Relaxed structures: Ti2NF2Br

The amount of Te in Ti2NF2Br was varied, by putting it in place of one Br atom in cells of 36 and 24 atoms. In each cell the atoms and the lattice relaxed.

Te substituting for Br in Ti2NF2Br (Pmmm), 16.7% Te, relaxed in PBEsol (VASP):
{"group": "Cmmm", "cell": {"a": 7.804, "b": 14.038, "c": 9.344}, "sites": [["Br", "2c", 0, 0.5, 0.5], ["Br", "4k", 0, 0, 0.1633], ["Br", "4l", 0, 0.5, 0.1668], ["F", "8p", 0.25, 0.1416, 0], ["F", "16r", 0.2482, 0.3541, 0.3275], ["N", "4j", 0, 0.2508, 0.5], ["N", "8n", 0, 0.25, 0.1641], ["Te", "2d", 0, 0, 0.5], ["Ti", "4i", 0, 0.1603, 0], ["Ti", "4i", 0, 0.3412, 0], ["Ti", "8n", 0, 0.1582, 0.3366], ["Ti", "8n", 0, 0.3395, 0.3312]]}

Te substituting for Br in Ti2NF2Br (Pmmm), 25% Te, relaxed in PBEsol (VASP):
{"group": "Fmmm", "cell": {"a": 7.81, "b": 12.457, "c": 14.092}, "sites": [["Br", "4b", 0, 0, 0.5], ["Br", "8h", 0, 0.2466, 0.5], ["F", "32p", 0.2482, 0.1282, 0.3547], ["N", "8c", 0, 0.25, 0.25], ["N", "8i", 0, 0, 0.2509], ["Te", "4a", 0, 0, 0], ["Ti", "16m", 0, 0.1218, 0.1576], ["Ti", "16m", 0, 0.1269, 0.3392]]}
